Relaxed structures: Ga8As5Sb3

In Ga8As5Sb3, one As atom in 10 (site 1 of 4) was replaced by Ge or Te. All runs used one cell of 32 atoms, in which the atoms and the lattice relaxed.

Ge substituting for As (site 1 of 4) in Ga8As5Sb3 (Pmm2), 1 in 10, relaxed in r2SCAN:
32
Lattice="8.2056 0 0 0 8.2773 -0.0002 -4.1028 -0.0003 11.7516" pbc="T T T"
Ga 0 0.018 0.201
Ga 0 4.126 0.152
Ga 4.103 4.14 0.187
Ga 4.103 8.276 0.236
As 2.036 4.143 1.575
As 6.169 4.143 1.575
As 2.036 8.274 1.581
As 6.17 8.274 1.581
Ga 2.062 2.056 2.961
Ga 6.144 2.056 2.961
Ga 2.09 6.222 2.988
Ga 6.115 6.222 2.988
As 0 6.241 4.338
As 0 2.039 4.357
As 4.103 2.029 4.38
Ge 4.103 6.239 4.362
Ga 0 4.153 5.633
Ga 4.103 4.165 5.597
Ga 4.103 8.227 5.788
Ga 0 8.267 5.816
As -2.053 0.012 7.238
As 2.053 0.012 7.238
Sb -2.059 4.129 7.27
Sb 2.059 4.129 7.27
Ga -2.028 1.959 8.73
Ga 2.028 1.959 8.73
Ga -2.046 6.32 8.712
Ga 2.046 6.32 8.712
Sb 4.103 2.039 10.311
Sb 0 6.24 10.348
Sb 4.103 6.244 10.335
Sb 0 2.037 10.366

Ge substituting for As (site 1 of 4) in Ga8As5Sb3 (Pmm2), 1 in 10, relaxed in PBEsol:
32
Lattice="8.1866 0 0 0 8.2602 0 -4.0933 0 11.7152" pbc="T T T"
Ga 0 4.116 0.147
Ga 0 0.02 0.198
Ga 4.093 4.133 0.187
Ga 4.093 8.256 0.239
As 2.03 4.134 1.57
As 6.156 4.134 1.57
As 2.029 8.256 1.578
As 6.157 8.256 1.578
Ga 2.057 2.052 2.952
Ga 6.129 2.052 2.952
Ga 2.083 6.207 2.978
Ga 6.104 6.207 2.978
As 0 2.035 4.345
As 0 6.229 4.324
Ge 4.093 6.227 4.348
As 4.093 2.023 4.368
Ga 0 4.145 5.619
Ga 4.093 4.155 5.582
Ga 0 8.249 5.796
Ga 4.093 8.213 5.772
As -2.048 0.014 7.212
As 2.048 0.014 7.212
Sb -2.056 4.12 7.249
Sb 2.056 4.12 7.249
Ga -2.019 1.955 8.703
Ga 2.019 1.955 8.703
Ga -2.041 6.309 8.684
Ga 2.041 6.309 8.684
Sb 0 2.032 10.339
Sb 4.093 2.035 10.274
Sb 0 6.228 10.316
Sb 4.093 6.232 10.302

Te substituting for As (site 1 of 4) in Ga8As5Sb3 (Pmm2), 1 in 10, relaxed in r2SCAN:
32
Lattice="8.361 0 0 0 8.3673 0.0061 -4.1805 0.0085 11.7339" pbc="T T T"
Ga 0 4.164 0.134
Ga 0 0.018 0.171
Ga 4.18 4.197 0.162
Ga 4.18 8.349 0.209
As 2.079 0.02 1.548
As 6.282 0.02 1.548
As 2.079 4.159 1.539
As 6.282 4.159 1.539
Ga 1.924 6.28 2.832
Ga 6.437 6.28 2.832
Ga 2.067 2.077 2.957
Ga 6.294 2.077 2.957
As 0 2.067 4.346
As 4.18 2.054 4.317
As 0 6.309 4.377
Te 4.18 6.307 4.365
Ga 0 4.172 5.65
Ga 0 0.03 5.806
Ga 4.18 4.007 5.795
Ga 4.18 0.181 5.953
As -2.062 0.022 7.257
As 2.062 0.022 7.257
Sb -2.052 4.186 7.271
Sb 2.052 4.186 7.271
Ga -2.062 1.999 8.75
Ga 2.062 1.999 8.75
Ga -2.099 6.392 8.736
Ga 2.099 6.392 8.736
Sb 4.18 2.073 10.291
Sb 0 6.313 10.315
Sb 4.18 6.312 10.326
Sb 0 2.07 10.36

Te substituting for As (site 1 of 4) in Ga8As5Sb3 (Pmm2), 1 in 10, relaxed in PBEsol:
32
Lattice="8.3423 0 0 0 8.3504 0.0062 -4.1711 0.0087 11.6908" pbc="T T T"
Ga 0 4.156 0.134
Ga 0 0.018 0.173
Ga 4.171 4.191 0.16
Ga 4.171 8.331 0.209
As 2.076 0.021 1.542
As 6.267 0.021 1.542
As 2.075 4.15 1.532
As 6.267 4.15 1.532
Ga 1.922 6.268 2.824
Ga 6.42 6.268 2.824
Ga 2.063 2.074 2.945
Ga 6.28 2.074 2.945
As 4.171 2.05 4.296
As 0 2.063 4.329
As 0 6.297 4.367
Te 4.171 6.294 4.35
Ga 0 4.163 5.629
Ga 0 0.03 5.784
Ga 4.171 4 5.775
Ga 4.171 0.178 5.927
As -2.056 0.021 7.228
As 2.056 0.021 7.228
Sb -2.046 4.18 7.248
Sb 2.046 4.18 7.248
Ga -2.057 1.994 8.716
Ga 2.057 1.994 8.716
Ga -2.096 6.38 8.704
Ga 2.096 6.38 8.704
Sb 0 2.066 10.324
Sb 4.171 2.069 10.251
Sb 0 6.301 10.274
Sb 4.171 6.3 10.291
